Relaxed structures: ZnGa2SnN4

In ZnGa2SnN4, every Ga atom was replaced by Al, Sc or In. Each began in the structure of ZnGa2SnN4, and the atoms and the lattice relaxed within its symmetry.

ZnGa2SnN4 (I-4), relaxed in TM (VASP):
{"group": "I-4", "cell": {"a": 4.648, "c": 9.216}, "sites": [["Ga", "2b", 0, 0, 0.5], ["Ga", "2d", 0, 0.5, 0.75], ["N", "8g", 0.2301, 0.2477, 0.6266], ["Sn", "2a", 0, 0, 0], ["Zn", "2c", 0, 0.5, 0.25]]}

ZnGa2SnN4 (I-4), relaxed in HSE06 (our DFT code):
{"group": "I-4", "cell": {"a": 4.635, "c": 9.202}, "sites": [["Ga", "2b", 0, 0, 0.5], ["Ga", "2d", 0, 0.5, 0.75], ["N", "8g", 0.2307, 0.2499, 0.6256], ["Sn", "2a", 0, 0, 0], ["Zn", "2c", 0, 0.5, 0.25]]}

ZnGa2SnN4 (I-4), relaxed in HISS (our DFT code):
{"group": "I-4", "cell": {"a": 4.603, "c": 9.136}, "sites": [["Ga", "2b", 0, 0, 0.5], ["Ga", "2d", 0, 0.5, 0.75], ["N", "8g", 0.2308, 0.2506, 0.6252], ["Sn", "2a", 0, 0, 0], ["Zn", "2c", 0, 0.5, 0.25]]}

ZnGa2SnN4 (I-4), relaxed in LDA (CP2K):
{"group": "I-4", "cell": {"a": 4.595, "c": 9.134}, "sites": [["Ga", "2b", 0, 0, 0.5], ["Ga", "2d", 0, 0.5, 0.75], ["N", "8g", 0.2338, 0.249, 0.6261], ["Sn", "2a", 0, 0, 0], ["Zn", "2c", 0, 0.5, 0.25]]}

ZnAl2SnN4 (I-4), relaxed in TM (VASP):
{"group": "I-4", "cell": {"a": 4.572, "c": 9.039}, "sites": [["Al", "2b", 0, 0, 0.5], ["Al", "2d", 0, 0.5, 0.75], ["N", "8g", 0.2158, 0.2486, 0.6262], ["Sn", "2a", 0, 0, 0], ["Zn", "2c", 0, 0.5, 0.25]]}

ZnAl2SnN4 (I-4), relaxed in HSE06 (our DFT code):
{"group": "I-4", "cell": {"a": 4.567, "c": 9.038}, "sites": [["Al", "2b", 0, 0, 0.5], ["Al", "2d", 0, 0.5, 0.75], ["N", "8g", 0.2184, 0.2505, 0.6253], ["Sn", "2a", 0, 0, 0], ["Zn", "2c", 0, 0.5, 0.25]]}

ZnAl2SnN4 (I-4), relaxed in HISS (our DFT code):
{"group": "I-4", "cell": {"a": 4.541, "c": 8.989}, "sites": [["Al", "2b", 0, 0, 0.5], ["Al", "2d", 0, 0.5, 0.75], ["N", "8g", 0.2195, 0.2511, 0.625], ["Sn", "2a", 0, 0, 0], ["Zn", "2c", 0, 0.5, 0.25]]}

ZnSc2SnN4 (I-4), relaxed in TM (VASP):
{"group": "I-4", "cell": {"a": 4.818, "c": 9.682}, "sites": [["N", "8g", 0.2468, 0.2502, 0.1253], ["Sc", "2b", 0, 0, 0.5], ["Sc", "2d", 0, 0.5, 0.75], ["Sn", "2a", 0, 0, 0], ["Zn", "2c", 0, 0.5, 0.25]]}

ZnSc2SnN4 (I-4), relaxed in HISS (our DFT code):
{"group": "I-4", "cell": {"a": 4.786, "c": 9.625}, "sites": [["N", "8g", 0.2459, 0.247, 0.1239], ["Sc", "2b", 0, 0, 0.5], ["Sc", "2d", 0, 0.5, 0.75], ["Sn", "2a", 0, 0, 0], ["Zn", "2c", 0, 0.5, 0.25]]}

ZnIn2SnN4 (I-4), relaxed in TM (VASP):
{"group": "I-4", "cell": {"a": 4.895, "c": 9.736}, "sites": [["In", "2b", 0, 0, 0.5], ["In", "2d", 0, 0.5, 0.75], ["N", "8g", 0.2327, 0.2519, 0.1263], ["Sn", "2a", 0, 0, 0], ["Zn", "2c", 0, 0.5, 0.25]]}

ZnIn2SnN4 (I-4), relaxed in HSE06 (our DFT code):
{"group": "I-4", "cell": {"a": 4.876, "c": 9.723}, "sites": [["In", "2b", 0, 0, 0.5], ["In", "2d", 0, 0.5, 0.75], ["N", "8g", 0.2347, 0.2492, 0.1251], ["Sn", "2a", 0, 0, 0], ["Zn", "2c", 0, 0.5, 0.25]]}

ZnIn2SnN4 (I-4), relaxed in HISS (our DFT code):
{"group": "I-4", "cell": {"a": 4.841, "c": 9.651}, "sites": [["In", "2b", 0, 0, 0.5], ["In", "2d", 0, 0.5, 0.75], ["N", "8g", 0.2353, 0.2483, 0.1246], ["Sn", "2a", 0, 0, 0], ["Zn", "2c", 0, 0.5, 0.25]]}

ZnIn2SnN4 (I-4), held on the lattice of ZnGa2SnN4, relaxed in r2SCAN (our DFT code):
{"group": "I-4", "cell": {"a": 4.638, "c": 9.197}, "sites": [["In", "2b", 0, 0, 0.5], ["In", "2d", 0, 0.5, 0.75], ["N", "8g", 0.2313, 0.2553, 0.1277], ["Sn", "2a", 0, 0, 0], ["Zn", "2c", 0, 0.5, 0.25]]}

ZnIn2SnN4 (I-4), held on the lattice of ZnGa2SnN4, relaxed in PBEsol (our DFT code):
{"group": "I-4", "cell": {"a": 4.632, "c": 9.191}, "sites": [["In", "2b", 0, 0, 0.5], ["In", "2d", 0, 0.5, 0.75], ["N", "8g", 0.2313, 0.2563, 0.1282], ["Sn", "2a", 0, 0, 0], ["Zn", "2c", 0, 0.5, 0.25]]}

ZnIn2SnN4 (I-4), held on the lattice of ZnGa2SnN4, relaxed in TM (VASP):
{"group": "I-4", "cell": {"a": 4.648, "c": 9.216}, "sites": [["In", "2b", 0, 0, 0.5], ["In", "2d", 0, 0.5, 0.75], ["N", "8g", 0.2309, 0.2557, 0.1279], ["Sn", "2a", 0, 0, 0], ["Zn", "2c", 0, 0.5, 0.25]]}

ZnIn2SnN4 (I-4), held on the lattice of ZnGa2SnN4, relaxed in HSE06 (our DFT code):
{"group": "I-4", "cell": {"a": 4.635, "c": 9.202}, "sites": [["In", "2b", 0, 0, 0.5], ["In", "2d", 0, 0.5, 0.75], ["N", "8g", 0.2326, 0.2539, 0.127], ["Sn", "2a", 0, 0, 0], ["Zn", "2c", 0, 0.5, 0.25]]}

ZnIn2SnN4 (I-4), held on the lattice of ZnGa2SnN4, relaxed in HISS (our DFT code):
{"group": "I-4", "cell": {"a": 4.603, "c": 9.136}, "sites": [["In", "2b", 0, 0, 0.5], ["In", "2d", 0, 0.5, 0.75], ["N", "8g", 0.233, 0.2531, 0.1266], ["Sn", "2a", 0, 0, 0], ["Zn", "2c", 0, 0.5, 0.25]]}
